Relaxed structures: Ba3LaFe2O9

One point defect at a time was put into Ba3LaFe2O9: Fe vacancy; Ba vacancy (12-fold site); Ba vacancy (9-fold site). The perfect cell has 30 atoms. Its lattice was held, and the atoms relaxed.

Ba3LaFe2O9 (P-3m1), spin-polarized, relaxed in r2SCAN:
{"group": "P-3m1", "cell": {"a": 5.774, "c": 7.292}, "sites": [["Ba", "1a", 0, 0, 0], ["Ba", "2d", "1/3", "2/3", 0.301], ["Fe", "2d", "1/3", "2/3", 0.841], ["La", "1b", 0, 0, 0.5], ["O", "3e", 0, 0.5, 0], ["O", "6i", 0.1819, 0.3639, 0.6976]]}

Ba3LaFe2O9 (P-3m1), spin-polarized, relaxed in r2SCAN+rVV10:
{"group": "P-3m1", "cell": {"a": 5.755, "c": 7.248}, "sites": [["Ba", "1a", 0, 0, 0], ["Ba", "2d", "1/3", "2/3", 0.6954], ["Fe", "2d", "1/3", "2/3", 0.1578], ["La", "1b", 0, 0, 0.5], ["O", "3e", 0, 0.5, 0], ["O", "6i", 0.1821, 0.3643, 0.3029]]}

A neutral Fe vacancy in Ba3LaFe2O9 (P-3m1), 30-atom cell, spin-polarized, relaxed in r2SCAN:
29
Lattice="5.7742 0 0 -2.8871 5.0006 0 0 0 14.5838" pbc="T T T"
Fe 2.887 1.667 1.113
O 1.6 0.924 2.103
O 4.174 0.924 2.103
O 2.887 3.153 2.103
Ba 0 3.334 2.297
La 0 0 3.589
O 0 1.838 4.808
O -1.296 4.082 4.808
O 1.296 4.082 4.808
Ba 2.887 1.667 5.185
Ba 0 0 7.254
O 2.887 0.197 7.499
O 1.614 2.402 7.499
O 4.16 2.402 7.499
Fe 2.887 1.667 8.511
Ba 0 3.334 9.409
O 1.575 0.909 9.631
O 4.199 0.909 9.631
O 2.887 3.182 9.631
La 0 0 10.95
Ba 2.887 1.667 12.32
O 0 1.855 12.439
O -1.28 4.073 12.439
O 1.28 4.073 12.439
Fe 0 3.334 13.444
Ba 0 0 14.566
O 2.887 0.004 14.562
O 1.447 2.498 14.562
O 4.327 2.498 14.562

A neutral Fe vacancy in Ba3LaFe2O9 (P-3m1), 30-atom cell, spin-polarized, relaxed in PBEsol:
29
Lattice="5.6747 0 0 -2.8373 4.9144 0 0 0 14.4439" pbc="T T T"
Ba 0 0 0.003
Fe 2.837 1.638 1.111
O 1.558 0.899 2.109
O 4.117 0.899 2.109
O 2.837 3.116 2.109
Ba 0 3.276 2.299
La 0 0 3.602
O 0 1.847 4.763
O -1.238 3.991 4.763
O 1.238 3.991 4.763
Ba 2.837 1.638 5.134
Ba 0 0 7.191
O 2.837 0.167 7.381
O 1.564 2.374 7.381
O 4.111 2.374 7.381
Fe 2.837 1.638 8.383
Ba 0 3.276 9.279
O 1.543 0.891 9.512
O 4.132 0.891 9.512
O 2.837 3.133 9.512
La 0 0 10.842
Ba 2.837 1.638 12.204
O 0 1.809 12.336
O -1.271 4.01 12.336
O 1.271 4.01 12.336
Fe 0 3.276 13.337
O 2.837 0.009 14.439
O 1.426 2.453 14.439
O 4.249 2.453 14.439

A neutral Fe vacancy in Ba3LaFe2O9 (P-3m1), 30-atom cell, spin-polarized, relaxed in r2SCAN+rVV10:
29
Lattice="5.7554 0 0 -2.8777 4.9843 0 0 0 14.4965" pbc="T T T"
Fe 2.878 1.661 1.109
O 1.594 0.92 2.104
O 4.161 0.92 2.104
O 2.878 3.144 2.104
Ba 0 3.323 2.296
La 0 0 3.582
O 0 1.847 4.788
O -1.279 4.061 4.788
O 1.279 4.061 4.788
Ba 2.878 1.661 5.13
Ba 0 0 7.21
O 2.878 0.193 7.438
O 1.606 2.396 7.438
O 4.149 2.396 7.438
Fe 2.878 1.661 8.448
Ba 0 3.323 9.358
O 1.57 0.907 9.567
O 4.185 0.907 9.567
O 2.878 3.171 9.567
La 0 0 10.885
Ba 2.878 1.661 12.229
O 0 1.85 12.362
O -1.276 4.059 12.362
O 1.276 4.059 12.362
Fe 0 3.323 13.37
Ba 0 0 14.484
O 2.878 0.005 14.479
O 1.443 2.49 14.479
O 4.312 2.49 14.479

A neutral Ba vacancy (12-fold site) in Ba3LaFe2O9 (P-3m1), 30-atom cell, spin-polarized, relaxed in r2SCAN:
{"group": "P-3m1", "cell": {"a": 5.774, "c": 14.584}, "sites": [["Ba", "1b", 0, 0, 0.5], ["Ba", "2d", "1/3", "2/3", 0.1409], ["Ba", "2d", "1/3", "2/3", 0.6515], ["Fe", "2d", "1/3", "2/3", 0.4175], ["Fe", "2d", "1/3", "2/3", 0.9212], ["La", "2c", 0, 0, 0.2381], ["O", "3e", 0, 0.5, 0], ["O", "3f", 0, 0.5, 0.5], ["O", "6i", 0.1827, 0.3654, 0.3489], ["O", "6i", 0.1888, 0.3775, 0.8475]]}

A neutral Ba vacancy (12-fold site) in Ba3LaFe2O9 (P-3m1), 30-atom cell, spin-polarized, relaxed in PBEsol:
{"group": "P-3m1", "cell": {"a": 5.675, "c": 14.444}, "sites": [["Ba", "1b", 0, 0, 0.5], ["Ba", "2d", "1/3", "2/3", 0.1411], ["Ba", "2d", "1/3", "2/3", 0.6524], ["Fe", "2d", "1/3", "2/3", 0.4191], ["Fe", "2d", "1/3", "2/3", 0.9223], ["La", "2c", 0, 0, 0.2391], ["O", "3e", 0, 0.5, 0], ["O", "3f", 0, 0.5, 0.5], ["O", "6i", 0.1823, 0.3646, 0.3498], ["O", "6i", 0.1879, 0.3758, 0.8477]]}

A neutral Ba vacancy (12-fold site) in Ba3LaFe2O9 (P-3m1), 30-atom cell, spin-polarized, relaxed in r2SCAN+rVV10:
{"group": "P-3m1", "cell": {"a": 5.755, "c": 14.496}, "sites": [["Ba", "1b", 0, 0, 0.5], ["Ba", "2d", "1/3", "2/3", 0.1426], ["Ba", "2d", "1/3", "2/3", 0.6534], ["Fe", "2d", "1/3", "2/3", 0.4181], ["Fe", "2d", "1/3", "2/3", 0.9221], ["La", "2c", 0, 0, 0.238], ["O", "3e", 0, 0.5, 0], ["O", "3f", 0, 0.5, 0.5], ["O", "6i", 0.1828, 0.3656, 0.3487], ["O", "6i", 0.1889, 0.3777, 0.8473]]}

A neutral Ba vacancy (9-fold site) in Ba3LaFe2O9 (P-3m1), 30-atom cell, spin-polarized, relaxed in r2SCAN:
29
Lattice="5.7742 0 0 -2.8871 5.0006 0 0 0 14.5838" pbc="T T T"
Ba 0 0 0.017
Fe 2.887 1.667 1.255
O 1.612 0.931 2.163
O 4.162 0.931 2.163
O 2.887 3.139 2.163
La 0 0 3.508
Ba 2.887 1.667 5.092
O 0 1.816 5.167
O -1.314 4.093 5.167
O 1.314 4.093 5.167
Fe 0 3.334 6.097
Ba 0 0 7.319
O 2.887 0.013 7.312
O 1.455 2.494 7.312
O 4.319 2.494 7.312
Fe 2.887 1.667 8.469
O 1.597 0.922 9.477
O 4.177 0.922 9.477
O 2.887 3.156 9.477
Ba 0 3.334 9.54
La 0 0 11.039
Ba 2.887 1.667 12.402
O 0 1.838 12.363
O -1.295 4.082 12.363
O 1.295 4.082 12.363
Fe 0 3.334 13.552
O -1.43 2.508 14.474
O 1.43 2.508 14.474
O 0 4.985 14.474

A neutral Ba vacancy (9-fold site) in Ba3LaFe2O9 (P-3m1), 30-atom cell, spin-polarized, relaxed in PBEsol:
29
Lattice="5.6747 0 0 -2.8373 4.9144 0 0 0 14.4439" pbc="T T T"
Ba 0 0 0.022
Fe 2.837 1.638 1.214
O 1.572 0.908 2.13
O 4.103 0.908 2.13
O 2.837 3.099 2.13
La 0 0 3.485
Ba 2.837 1.638 5.035
O 0 1.771 5.119
O -1.303 4.029 5.119
O 1.303 4.029 5.119
Fe 0 3.276 6.053
O 2.837 0.012 7.242
O 1.429 2.451 7.242
O 4.246 2.451 7.242
Ba 0 0 7.25
Fe 2.837 1.638 8.369
O 1.56 0.901 9.39
O 4.115 0.901 9.39
O 2.837 3.113 9.39
Ba 0 3.276 9.446
La 0 0 10.918
Ba 2.837 1.638 12.273
O 0 1.806 12.257
O -1.274 4.012 12.257
O 1.274 4.012 12.257
Fe 0 3.276 13.427
O 2.837 0.002 14.346
O 1.42 2.456 14.346
O 4.254 2.456 14.346

A neutral Ba vacancy (9-fold site) in Ba3LaFe2O9 (P-3m1), 30-atom cell, spin-polarized, relaxed in r2SCAN+rVV10:
29
Lattice="5.7554 0 0 -2.8777 4.9843 0 0 0 14.4965" pbc="T T T"
Ba 0 0 0.02
Fe 2.878 1.661 1.233
O 1.609 0.929 2.155
O 4.147 0.929 2.155
O 2.878 3.127 2.155
La 0 0 3.487
Ba 2.878 1.661 5.024
O 0 1.809 5.135
O -1.311 4.08 5.135
O 1.311 4.08 5.135
Fe 0 3.323 6.066
Ba 0 0 7.276
O 2.878 0.014 7.27
O 1.451 2.485 7.27
O 4.304 2.485 7.27
Fe 2.878 1.661 8.408
O 1.592 0.919 9.427
O 4.163 0.919 9.427
O 2.878 3.146 9.427
Ba 0 3.323 9.504
La 0 0 10.966
Ba 2.878 1.661 12.309
O 0 1.836 12.29
O -1.288 4.067 12.29
O 1.288 4.067 12.29
Fe 0 3.323 13.475
O -1.432 2.496 14.394
O 1.432 2.496 14.394
O 0 4.976 14.394
